Computed properties of Cs2Mg2Br2ClI3 (Pm)

Cs2Mg2Br2ClI3 was built from Cs2Mg2Br3I3 (Pm; itself made from CsMgBr3 by substitution) by replacing 33.3% of the Br by Cl in an ordered pattern.

How was it computed?
The geometry is from PBEsol (VASP, 450 eV cutoff) under symmetry constraints. Single-point runs followed with the hybrid PBE0@PBE (GPAW) and r2SCAN (VASP). Values from the machine-learned potential MACE-MPA-0 follow a separate relaxation.

Computing times, on virtual CPUs of a shared server
Method | k-points | One run
PBEsol (VASP) | 4×4×4 | not given
r2SCAN (VASP) | 4×4×4 | not given
PBE0@PBE (GPAW) | 2×2×2 | 2.3 min on 2 CPUs
MACE-MPA-0 | n/a | under 1 s on 1 CPU
One run is the wall time to compute the 10-atom cell from scratch, at fixed geometry with those k-points, plus any analysis of its bands, orbitals and charges, which differs between methods.

Spin-orbit coupling is left out of the properties listed below, though the crystal holds I. The formation energy's elemental references include the Br2 molecule and the I2 molecule.

What does the calculation predict?
Band gap (eV): PBEsol gives 3.53, PBE0@PBE gives 5.39, r2SCAN gives 4.38
Formation energy (eV/atom): PBEsol gives −1.667, MACE-MPA-0 gives −1.659
Volume per atom (Å³): PBEsol gives 35.81, MACE-MPA-0 gives 38.81
Harmonic-mean electron mass (m_e): PBEsol gives 0.290
Harmonic-mean hole mass (m_e): PBEsol gives 0.77

In PBEsol the gap is direct; the valence edge is mainly I p.

What is known of its stability?
At 0 K, MACE-MPA-0 finds almost no stiffness against one strain.

Where are the atoms?
The crystal is monoclinic (Pm). Its primitive cell in extended XYZ format, in Å:
10
Lattice="7.9692 0 -0.0428 0 6.651 0 -4.0212 0 6.7778" pbc="T T T"
Mg 0.063 1.703 0.045
Mg 0.063 4.948 0.045
Cl 1.619 3.325 1.063
Br 3.926 3.325 4.689
Br 0.108 0 2.065
I -1.934 0 5.587
I 2.006 0 5.548
I 5.873 3.325 1.213
Cs 4.004 0 2.215
Cs 0.064 3.325 4.47

Mg has 2 Br at 2.64 to 2.65, 1 Cl at 2.47 and 3 I at 2.91 to 2.96 Å.